Triclinic Ba2BiNbO6 from first principles

The starting structure is a calculated one from the Open Quantum Materials Database.

We optimised the atoms and lattice with plane-wave PBEsol in VASP, keeping the symmetry. We then ran the hybrid HSE06 (VASP) and r2SCAN (VASP) on the result. For comparison we relaxed it with the machine-learned potential SevenNet-0.

Computing times, on virtual CPUs of a shared Intel Xeon server
Method | k-points | One run
PBEsol (VASP) | 5×5×6 | 4.2 min on 2 CPUs
r2SCAN (VASP) | 5×5×6 | 7.3 min on 2 CPUs
TASK (VASP) | 5×5×6 | 5.8 min on 2 CPUs
HSE06 (VASP) | 3×3×3 | 5.2 min on 16 CPUs
SevenNet-0 | n/a | under 1 s on 1 CPU
One run is the wall time to compute the 10-atom cell from scratch, at fixed geometry with those k-points, plus any analysis of its bands, orbitals and charges, which differs between methods.

The relaxed crystal lies within 0.1 Å of the higher symmetry C2/m. In a test of crystals so near a higher symmetry, about one in twenty had stopped over 1 meV per atom short of its minimum. Spin-orbit coupling is left out of the properties listed below, though the crystal holds Bi.

data_Ba2BiNbO6
_symmetry_space_group_name_H-M 'P-1'
_symmetry_Int_Tables_number 2
_cell_length_a 5.994
_cell_length_b 5.995
_cell_length_c 6.044
_cell_angle_alpha 119.29
_cell_angle_beta 90.41
_cell_angle_gamma 119.91
loop_
_atom_site_label
_atom_site_fract_x
_atom_site_fract_y
_atom_site_fract_z
O1 0.2733 0.9291 0.199
O2 0.3067 0.5399 0.3124
O3 0.7741 0.0064 0.3141
Nb1 0.5 0 0.5
Ba1 0.2488 0.4935 0.7418
Bi1 0 0 0

Ba has 5 O at 2.65 to 2.78 Å; Nb has 6 O at 1.99 Å; Bi has 6 O at 2.34 Å.

Property | Method and value
Band gap (eV) | PBEsol gives 1.98, HSE06 gives 3.04, r2SCAN gives 2.32
Formation energy (eV/atom) | PBEsol gives −2.601, SevenNet-0 gives −2.473
Volume per atom (Å³) | PBEsol gives 15.49, SevenNet-0 gives 16.31
Bulk modulus (GPa) | SevenNet-0 gives 123
Harmonic-mean electron mass (m_e) | PBEsol gives 0.479, r2SCAN gives 0.504

In PBEsol the gap is indirect; the valence edge is mainly O p and Bi s; the conduction edge is mainly Nb d and Bi p.

At 0 K, SevenNet-0 finds it unstable, with imaginary vibration in a supercell of 80 atoms (down to 34i cm⁻¹).